Relaxed structures: GaAl2Sb3

The Al and Ga atoms of GaAl2Sb3 were arranged in different patterns on the sites that they share. All patterns used one cell of 12 atoms with 6 of these sites, and the atoms and the lattice relaxed.

GaAl2Sb3 (P63mc), relaxed in HSE06 (VASP):
{"group": "P6_3mc", "cell": {"a": 4.343, "c": 21.46}, "sites": [["Al", "2b", "1/3", "2/3", 0.6669], ["Al", "2b", "1/3", "2/3", 0.9999], ["Ga", "2b", "1/3", "2/3", 0.3337], ["Sb", "2b", "1/3", "2/3", 0.1248], ["Sb", "2b", "1/3", "2/3", 0.458], ["Sb", "2b", "1/3", "2/3", 0.7919]]}

GaAl2Sb3 (P63mc), relaxed in PBEsol (GPAW):
{"group": "P6_3mc", "cell": {"a": 4.327, "c": 21.393}, "sites": [["Al", "2b", "1/3", "2/3", 0.667], ["Al", "2b", "1/3", "2/3", 0.9998], ["Ga", "2b", "1/3", "2/3", 0.3337], ["Sb", "2b", "1/3", "2/3", 0.1247], ["Sb", "2b", "1/3", "2/3", 0.4578], ["Sb", "2b", "1/3", "2/3", 0.792]]}

GaAl2Sb3 (P63mc), relaxed in r2SCAN (VASP):
{"group": "P6_3mc", "cell": {"a": 4.347, "c": 21.51}, "sites": [["Al", "2b", "1/3", "2/3", 0.6671], ["Al", "2b", "1/3", "2/3", 0.9998], ["Ga", "2b", "1/3", "2/3", 0.3338], ["Sb", "2b", "1/3", "2/3", 0.1247], ["Sb", "2b", "1/3", "2/3", 0.4577], ["Sb", "2b", "1/3", "2/3", 0.792]]}

GaAl2Sb3 (P63mc), relaxed in MS-B86bl (VASP):
{"group": "P6_3mc", "cell": {"a": 4.377, "c": 21.572}, "sites": [["Al", "2b", "1/3", "2/3", 0.6669], ["Al", "2b", "1/3", "2/3", 0.9995], ["Ga", "2b", "1/3", "2/3", 0.3339], ["Sb", "2b", "1/3", "2/3", 0.1247], ["Sb", "2b", "1/3", "2/3", 0.4578], ["Sb", "2b", "1/3", "2/3", 0.7923]]}

GaAl2Sb3 (P63mc), relaxed in r2SCAN+D4 (VASP):
{"group": "P6_3mc", "cell": {"a": 4.33, "c": 21.429}, "sites": [["Al", "2b", "1/3", "2/3", 0.6671], ["Al", "2b", "1/3", "2/3", 0.9998], ["Ga", "2b", "1/3", "2/3", 0.3338], ["Sb", "2b", "1/3", "2/3", 0.1247], ["Sb", "2b", "1/3", "2/3", 0.4577], ["Sb", "2b", "1/3", "2/3", 0.792]]}

GaAl2Sb3 (P3m1), P3m1 order with 33% unlike pairs, relaxed in HSE06 (VASP):
{"group": "P3m1", "cell": {"a": 4.342, "c": 21.458}, "sites": [["Al", "1b", "1/3", "2/3", 0.0004], ["Al", "1c", "2/3", "1/3", 0.1674], ["Al", "1c", "2/3", "1/3", 0.5003], ["Al", "1c", "2/3", "1/3", 0.8333], ["Ga", "1b", "1/3", "2/3", 0.3341], ["Ga", "1b", "1/3", "2/3", 0.6671], ["Sb", "1b", "1/3", "2/3", 0.1253], ["Sb", "1b", "1/3", "2/3", 0.4584], ["Sb", "1b", "1/3", "2/3", 0.7914], ["Sb", "1c", "2/3", "1/3", 0.2923], ["Sb", "1c", "2/3", "1/3", 0.6253], ["Sb", "1c", "2/3", "1/3", 0.9582]]}

GaAl2Sb3 (P3m1), P3m1 order with 33% unlike pairs, relaxed in PBEsol (GPAW):
{"group": "P3m1", "cell": {"a": 4.327, "c": 21.393}, "sites": [["Al", "1b", "1/3", "2/3", 0.0004], ["Al", "1c", "2/3", "1/3", 0.1676], ["Al", "1c", "2/3", "1/3", 0.5003], ["Al", "1c", "2/3", "1/3", 0.8332], ["Ga", "1b", "1/3", "2/3", 0.3342], ["Ga", "1b", "1/3", "2/3", 0.667], ["Sb", "1b", "1/3", "2/3", 0.1253], ["Sb", "1b", "1/3", "2/3", 0.4583], ["Sb", "1b", "1/3", "2/3", 0.7912], ["Sb", "1c", "2/3", "1/3", 0.2925], ["Sb", "1c", "2/3", "1/3", 0.6253], ["Sb", "1c", "2/3", "1/3", 0.9581]]}

GaAl2Sb3 (P3m1), P3m1 order with 33% unlike pairs, relaxed in r2SCAN (VASP):
{"group": "P3m1", "cell": {"a": 4.347, "c": 21.51}, "sites": [["Al", "1b", "1/3", "2/3", 0.0005], ["Al", "1c", "2/3", "1/3", 0.1676], ["Al", "1c", "2/3", "1/3", 0.5003], ["Al", "1c", "2/3", "1/3", 0.8332], ["Ga", "1b", "1/3", "2/3", 0.3343], ["Ga", "1b", "1/3", "2/3", 0.6671], ["Sb", "1b", "1/3", "2/3", 0.1253], ["Sb", "1b", "1/3", "2/3", 0.4583], ["Sb", "1b", "1/3", "2/3", 0.7911], ["Sb", "1c", "2/3", "1/3", 0.2925], ["Sb", "1c", "2/3", "1/3", 0.6252], ["Sb", "1c", "2/3", "1/3", 0.958]]}

GaAl2Sb3 (P3m1), P3m1 order with 33% unlike pairs, relaxed in MS-B86bl (VASP):
{"group": "P3m1", "cell": {"a": 4.377, "c": 21.58}, "sites": [["Al", "1b", "1/3", "2/3", 0.9997], ["Al", "1c", "2/3", "1/3", 0.1669], ["Al", "1c", "2/3", "1/3", 0.5004], ["Al", "1c", "2/3", "1/3", 0.833], ["Ga", "1b", "1/3", "2/3", 0.3339], ["Ga", "1b", "1/3", "2/3", 0.6685], ["Sb", "1b", "1/3", "2/3", 0.1247], ["Sb", "1b", "1/3", "2/3", 0.4582], ["Sb", "1b", "1/3", "2/3", 0.7918], ["Sb", "1c", "2/3", "1/3", 0.2922], ["Sb", "1c", "2/3", "1/3", 0.6262], ["Sb", "1c", "2/3", "1/3", 0.9578]]}

GaAl2Sb3 (P3m1), P3m1 order with 33% unlike pairs, relaxed in r2SCAN+D4 (VASP):
{"group": "P3m1", "cell": {"a": 4.33, "c": 21.431}, "sites": [["Al", "1b", "1/3", "2/3", 0.0005], ["Al", "1c", "2/3", "1/3", 0.1676], ["Al", "1c", "2/3", "1/3", 0.5003], ["Al", "1c", "2/3", "1/3", 0.8333], ["Ga", "1b", "1/3", "2/3", 0.3341], ["Ga", "1b", "1/3", "2/3", 0.6673], ["Sb", "1b", "1/3", "2/3", 0.1253], ["Sb", "1b", "1/3", "2/3", 0.4582], ["Sb", "1b", "1/3", "2/3", 0.7912], ["Sb", "1c", "2/3", "1/3", 0.2924], ["Sb", "1c", "2/3", "1/3", 0.6253], ["Sb", "1c", "2/3", "1/3", 0.9581]]}

GaAl2Sb3 (P3m1), P3m1 order with 17% unlike pairs, relaxed in HSE06 (VASP):
{"group": "P3m1", "cell": {"a": 4.342, "c": 21.456}, "sites": [["Al", "1b", "1/3", "2/3", 0.3339], ["Al", "1b", "1/3", "2/3", 0.9998], ["Al", "1c", "2/3", "1/3", 0.1669], ["Al", "1c", "2/3", "1/3", 0.5009], ["Ga", "1b", "1/3", "2/3", 0.6676], ["Ga", "1c", "2/3", "1/3", 0.8334], ["Sb", "1b", "1/3", "2/3", 0.1247], ["Sb", "1b", "1/3", "2/3", 0.4588], ["Sb", "1b", "1/3", "2/3", 0.7919], ["Sb", "1c", "2/3", "1/3", 0.2917], ["Sb", "1c", "2/3", "1/3", 0.6259], ["Sb", "1c", "2/3", "1/3", 0.9578]]}

GaAl2Sb3 (P3m1), P3m1 order with 17% unlike pairs, relaxed in PBEsol (GPAW):
{"group": "P3m1", "cell": {"a": 4.327, "c": 21.392}, "sites": [["Al", "1b", "1/3", "2/3", 0.3341], ["Al", "1b", "1/3", "2/3", 0.9996], ["Al", "1c", "2/3", "1/3", 0.1669], ["Al", "1c", "2/3", "1/3", 0.5011], ["Ga", "1b", "1/3", "2/3", 0.6678], ["Ga", "1c", "2/3", "1/3", "5/6"], ["Sb", "1b", "1/3", "2/3", 0.1245], ["Sb", "1b", "1/3", "2/3", 0.4589], ["Sb", "1b", "1/3", "2/3", 0.7919], ["Sb", "1c", "2/3", "1/3", 0.2917], ["Sb", "1c", "2/3", "1/3", 0.6261], ["Sb", "1c", "2/3", "1/3", 0.9575]]}

GaAl2Sb3 (P3m1), P3m1 order with 17% unlike pairs, relaxed in r2SCAN (VASP):
{"group": "P3m1", "cell": {"a": 4.346, "c": 21.508}, "sites": [["Al", "1b", "1/3", "2/3", 0.3341], ["Al", "1b", "1/3", "2/3", 0.9995], ["Al", "1c", "2/3", "1/3", 0.1669], ["Al", "1c", "2/3", "1/3", 0.5012], ["Ga", "1b", "1/3", "2/3", 0.6679], ["Ga", "1c", "2/3", "1/3", 0.8333], ["Sb", "1b", "1/3", "2/3", 0.1244], ["Sb", "1b", "1/3", "2/3", 0.4589], ["Sb", "1b", "1/3", "2/3", 0.7919], ["Sb", "1c", "2/3", "1/3", 0.2917], ["Sb", "1c", "2/3", "1/3", 0.6261], ["Sb", "1c", "2/3", "1/3", 0.9574]]}

GaAl2Sb3 (P3m1), P3m1 order with 17% unlike pairs, relaxed in MS-B86bl (VASP):
{"group": "P3m1", "cell": {"a": 4.377, "c": 21.578}, "sites": [["Al", "1b", "1/3", "2/3", 0.3335], ["Al", "1b", "1/3", "2/3", 0.9991], ["Al", "1c", "2/3", "1/3", 0.1662], ["Al", "1c", "2/3", "1/3", 0.5012], ["Ga", "1b", "1/3", "2/3", 0.6687], ["Ga", "1c", "2/3", "1/3", 0.8339], ["Sb", "1b", "1/3", "2/3", 0.1241], ["Sb", "1b", "1/3", "2/3", 0.4587], ["Sb", "1b", "1/3", "2/3", 0.7926], ["Sb", "1c", "2/3", "1/3", 0.2912], ["Sb", "1c", "2/3", "1/3", 0.6267], ["Sb", "1c", "2/3", "1/3", 0.9576]]}

GaAl2Sb3 (P3m1), P3m1 order with 17% unlike pairs, relaxed in r2SCAN+D4 (VASP):
{"group": "P3m1", "cell": {"a": 4.33, "c": 21.428}, "sites": [["Al", "1b", "1/3", "2/3", 0.3341], ["Al", "1b", "1/3", "2/3", 0.9995], ["Al", "1c", "2/3", "1/3", 0.1668], ["Al", "1c", "2/3", "1/3", 0.5013], ["Ga", "1b", "1/3", "2/3", 0.668], ["Ga", "1c", "2/3", "1/3", 0.8334], ["Sb", "1b", "1/3", "2/3", 0.1243], ["Sb", "1b", "1/3", "2/3", 0.4589], ["Sb", "1b", "1/3", "2/3", 0.7919], ["Sb", "1c", "2/3", "1/3", 0.2916], ["Sb", "1c", "2/3", "1/3", 0.6262], ["Sb", "1c", "2/3", "1/3", 0.9574]]}
